Relaxed structures: YVO4

In YVO4, one Y atom in 6 was replaced by Na, K or Nb. All runs used one cell of 36 atoms, in which the atoms and the lattice relaxed.

Na substituting for Y in YVO4 (I41/amd), 1 in 6, spin-polarized, relaxed in r2SCAN (VASP):
{"group": "I-4m2", "cell": {"a": 7.151, "c": 18.955}, "sites": [["Na", "2b", 0, 0, 0.5], ["O", "8i", 0, 0.1838, 0.9422], ["O", "8i", 0, 0.1849, 0.274], ["O", "8i", 0, 0.1929, 0.6156], ["O", "8i", 0, 0.3139, 0.1412], ["O", "8i", 0, 0.3152, 0.8075], ["O", "8i", 0, 0.3186, 0.4747], ["V", "2a", 0, 0, 0], ["V", "2d", 0, 0.5, 0.75], ["V", "4e", 0, 0, 0.3321], ["V", "4f", 0, 0.5, 0.0825], ["Y", "2c", 0, 0.5, 0.25], ["Y", "4e", 0, 0, 0.1664], ["Y", "4f", 0, 0.5, 0.5816]]}

Na substituting for Y in YVO4 (I41/amd), 1 in 6, spin-polarized, relaxed in PBEsol (VASP):
{"group": "I-4m2", "cell": {"a": 7.134, "c": 18.807}, "sites": [["Na", "2b", 0, 0, 0.5], ["O", "8i", 0, 0.1841, 0.9417], ["O", "8i", 0, 0.1854, 0.2734], ["O", "8i", 0, 0.1943, 0.6161], ["O", "8i", 0, 0.3135, 0.1417], ["O", "8i", 0, 0.3146, 0.8077], ["O", "8i", 0, 0.319, 0.4753], ["V", "2a", 0, 0, 0], ["V", "2d", 0, 0.5, 0.75], ["V", "4e", 0, 0, 0.3321], ["V", "4f", 0, 0.5, 0.0825], ["Y", "2c", 0, 0.5, 0.25], ["Y", "4e", 0, 0, 0.1663], ["Y", "4f", 0, 0.5, 0.5817]]}

K substituting for Y in YVO4 (I41/amd), 1 in 6, spin-polarized, relaxed in r2SCAN (VASP):
{"group": "I-4m2", "cell": {"a": 7.206, "c": 19.08}, "sites": [["K", "2b", 0, 0, 0.5], ["O", "8i", 0, 0.1827, 0.9422], ["O", "8i", 0, 0.1844, 0.2723], ["O", "8i", 0, 0.1944, 0.6196], ["O", "8i", 0, 0.3143, 0.1421], ["O", "8i", 0, 0.3159, 0.8072], ["O", "8i", 0, 0.3279, 0.4754], ["V", "2a", 0, 0, 0], ["V", "2d", 0, 0.5, 0.75], ["V", "4e", 0, 0, 0.3297], ["V", "4f", 0, 0.5, 0.0842], ["Y", "2c", 0, 0.5, 0.25], ["Y", "4e", 0, 0, 0.1655], ["Y", "4f", 0, 0.5, 0.5826]]}

K substituting for Y in YVO4 (I41/amd), 1 in 6, spin-polarized, relaxed in PBEsol (VASP):
{"group": "I-4m2", "cell": {"a": 7.183, "c": 18.922}, "sites": [["K", "2b", 0, 0, 0.5], ["O", "8i", 0, 0.1831, 0.9418], ["O", "8i", 0, 0.1849, 0.2718], ["O", "8i", 0, 0.1954, 0.6197], ["O", "8i", 0, 0.3139, 0.1423], ["O", "8i", 0, 0.3152, 0.8075], ["O", "8i", 0, 0.3274, 0.476], ["V", "2a", 0, 0, 0], ["V", "2d", 0, 0.5, 0.75], ["V", "4e", 0, 0, 0.3295], ["V", "4f", 0, 0.5, 0.0839], ["Y", "2c", 0, 0.5, 0.25], ["Y", "4e", 0, 0, 0.1653], ["Y", "4f", 0, 0.5, 0.5824]]}

Nb substituting for Y in YVO4 (I41/amd), 1 in 6, relaxed in PBEsol (VASP):
{"group": "I-4m2", "cell": {"a": 7.031, "c": 18.613}, "sites": [["Nb", "2b", 0, 0, 0.5], ["O", "8i", 0, 0.1764, 0.5957], ["O", "8i", 0, 0.1841, 0.2786], ["O", "8i", 0, 0.1866, 0.9415], ["O", "8i", 0, 0.3031, 0.473], ["O", "8i", 0, 0.314, 0.1432], ["O", "8i", 0, 0.3157, 0.8095], ["V", "2a", 0, 0, 0], ["V", "2d", 0, 0.5, 0.75], ["V", "4e", 0, 0, 0.3387], ["V", "4f", 0, 0.5, 0.0835], ["Y", "2c", 0, 0.5, 0.25], ["Y", "4e", 0, 0, 0.1685], ["Y", "4f", 0, 0.5, 0.5815]]}
